Relaxed structures: UPd2Ga

The amount of Nb in UPd2Ga was varied, by putting it in place of one U atom in cells of 32 and 16 atoms. In each cell the atoms and the lattice relaxed.

UPd2Ga (Pnma), spin-polarized, relaxed in PBEsol (our DFT code):
{"group": "Pnma", "cell": {"a": 7.739, "b": 6.706, "c": 5.517}, "sites": [["Ga", "4c", 0.1067, 0.75, 0.8304], ["Pd", "8d", 0.177, 0.045, 0.1005], ["U", "4c", 0.0538, 0.25, 0.6591]]}

UPd2Ga (Pnma), spin-polarized, relaxed in LDA (our DFT code):
{"group": "Pnma", "cell": {"a": 7.704, "b": 6.608, "c": 5.462}, "sites": [["Ga", "4c", 0.1051, 0.75, 0.8293], ["Pd", "8d", 0.1773, 0.0442, 0.1034], ["U", "4c", 0.055, 0.25, 0.6605]]}

UPd2Ga (Pnma), spin-polarized, relaxed in r2SCAN (our DFT code) (doubtful):
{"group": "Pnma", "cell": {"a": 7.748, "b": 6.924, "c": 5.627}, "sites": [["Ga", "4c", 0.1156, 0.75, 0.8358], ["Pd", "8d", 0.1738, 0.0492, 0.0911], ["U", "4c", 0.0446, 0.25, 0.6536]]}

UPd2Ga (Pnma), spin-polarized, relaxed in HSE06 (our DFT code):
{"group": "Pnma", "cell": {"a": 7.714, "b": 6.907, "c": 5.603}, "sites": [["Ga", "4c", 0.1133, 0.75, 0.8335], ["Pd", "8d", 0.1749, 0.047, 0.098], ["U", "4c", 0.0544, 0.25, 0.6626]]}

Nb substituting for U in UPd2Ga (Pnma), 12.5% Nb, spin-polarized, relaxed in PBEsol (our DFT code):
32
Lattice="-0.0057 6.6997 5.4107 -0.0057 -6.6997 5.4107 7.7677 0 5.4028" pbc="T T T"
Pd 2.583 -0.278 3.294
U 0.442 1.698 3.571
Ga 0.77 -1.675 4.267
U 4.334 1.695 4.539
Ga 0.767 5.025 4.613
Pd 6.391 -0.301 4.918
Pd 1.376 -3.628 5.903
Pd 1.376 0.278 5.903
Pd 1.309 -6.413 6.097
Pd 1.309 3.063 6.097
U 3.435 -1.675 6.257
Ga 6.956 1.733 6.331
Ga 3.058 -4.974 7.193
Nb 7.193 -1.675 7.23
Ga 3.058 1.624 7.193
Pd 5.281 -3.637 7.502
Pd 5.281 0.287 7.502
Pd 5.242 3.042 7.556
Pd 2.478 -3.032 8.726
Pd 2.478 -0.318 8.726
Pd 2.577 3.628 8.704
Ga 4.719 -1.675 8.994
U 0.436 1.652 8.982
Ga 4.754 5.025 9.019
U 4.329 1.655 9.949
Pd 6.416 -3.053 10.178
Pd 6.416 -0.297 10.178
Pd 6.385 3.651 10.329
U 3.412 -1.675 11.674
Ga 6.95 1.616 11.741
U 7.363 -1.675 12.636
Pd 5.237 0.307 12.966

Nb substituting for U in UPd2Ga (Pnma), 12.5% Nb, spin-polarized, relaxed in HSE06 (our DFT code):
32
Lattice="0.0002 6.8871 5.5015 0.0002 -6.8871 5.5015 7.7343 0 5.5019" pbc="T T T"
Pd 2.593 -0.307 3.351
U 0.444 1.698 3.64
Ga 0.771 -1.722 4.325
U 4.32 1.733 4.608
Pd 6.382 -0.336 5.024
Pd 1.362 -3.745 6.003
Pd 1.362 0.302 6.003
Pd 1.294 3.142 6.175
U 3.412 -1.722 6.351
Ga 6.882 1.761 6.433
Ga 3.012 -5.129 7.336
Nb 7.161 -1.722 7.299
Ga 3.012 1.686 7.336
Pd 5.235 -3.732 7.646
Pd 5.235 0.289 7.646
Pd 5.232 3.108 7.72
Pd 2.494 -3.106 8.836
Pd 2.494 -0.338 8.836
Pd 2.593 3.75 8.852
Ga 4.765 -1.722 9.12
U 0.444 1.745 9.141
Ga 4.795 5.165 9.149
U 4.32 1.711 10.11
Ga 0.831 -1.722 10.204
Pd 6.379 -3.123 10.418
Pd 6.379 -0.32 10.418
Pd 6.382 3.78 10.525
Pd 1.294 0.301 11.677
U 3.407 -1.722 11.901
Ga 6.882 1.683 11.934
U 7.356 -1.722 12.845
Pd 5.232 0.336 13.221

Nb substituting for U in UPd2Ga (Pnma), 25% Nb, spin-polarized, relaxed in PBEsol (our DFT code):
16
Lattice="0.0152 0 -5.3779 0 -6.7477 0 -7.6374 0 0.0213" pbc="T T T"
Pd -6.304 -6.486 -4.783
Pd -6.304 -3.636 -4.783
U -4.253 -1.687 -4.548
Ga -0.766 -5.061 -4.446
Ga -4.614 -5.061 -3.584
Nb -0.448 -1.687 -3.582
Pd -2.417 -6.446 -3.236
Pd -2.417 -3.675 -3.236
Pd -5.142 -3.064 -2.097
Pd -5.142 -0.31 -2.097
U -7.21 -5.061 -1.81
Ga -2.935 -1.687 -1.832
Ga -6.92 -1.687 -0.993
U -3.381 -5.061 -0.842
Pd -1.362 -3.061 -0.492
Pd -1.362 -0.313 -0.492

Nb substituting for U in UPd2Ga (Pnma), 25% Nb, spin-polarized, relaxed in LDA (our DFT code):
16
Lattice="0.0159 0 -5.3141 0 -6.6549 0 -7.6239 0 0.0221" pbc="T T T"
Pd -6.295 -6.401 -4.709
Pd -6.295 -3.581 -4.709
U -4.254 -1.664 -4.491
Ga -0.756 -4.991 -4.382
Ga -4.601 -4.991 -3.548
Nb -0.463 -1.664 -3.533
Pd -2.421 -6.363 -3.221
Pd -2.421 -3.62 -3.221
Pd -5.128 -3.025 -2.051
Pd -5.128 -0.302 -2.051
U -7.178 -4.991 -1.775
Ga -2.938 -1.664 -1.805
Ga -6.913 -1.664 -0.984
U -3.362 -4.991 -0.839
Pd -1.355 -3.026 -0.509
Pd -1.355 -0.301 -0.509

Nb substituting for U in UPd2Ga (Pnma), 25% Nb, spin-polarized, relaxed in r2SCAN (VASP):
16
Lattice="0.0104 0 -5.4706 0 -6.8512 0 -7.7071 0 0.0146" pbc="T T T"
Pd -6.406 -6.589 -4.849
Pd -6.406 -3.688 -4.849
Ga -0.819 -5.138 -4.552
U -4.298 -1.713 -4.635
Nb -0.462 -1.713 -3.67
Ga -4.684 -5.138 -3.648
Pd -2.435 -6.545 -3.288
Pd -2.435 -3.732 -3.288
Pd -5.148 -3.107 -2.13
Pd -5.148 -0.318 -2.13
U -7.301 -5.138 -1.872
Ga -2.913 -1.713 -1.884
Ga -6.967 -1.713 -1.049
U -3.418 -5.138 -0.86
Pd -1.367 -3.085 -0.472
Pd -1.367 -0.341 -0.472

Nb substituting for U in UPd2Ga (Pnma), 25% Nb, spin-polarized, relaxed in HSE06 (our DFT code):
16
Lattice="0.0145 0 -5.4776 0 -6.8767 0 -7.6409 0 0.0207" pbc="T T T"
Pd -6.335 -6.603 -4.863
Pd -6.335 -3.712 -4.863
U -4.285 -1.719 -4.62
Ga -0.808 -5.158 -4.522
Nb -0.444 -1.719 -3.705
Ga -4.649 -5.158 -3.642
Pd -2.436 -6.569 -3.294
Pd -2.436 -3.746 -3.294
Pd -5.121 -3.112 -2.14
Pd -5.121 -0.327 -2.14
Ga -2.876 -1.719 -1.888
U -7.188 -5.158 -1.82
Ga -6.906 -1.719 -1.037
U -3.36 -5.158 -0.874
Pd -1.356 -3.103 -0.476
Pd -1.356 -0.335 -0.476
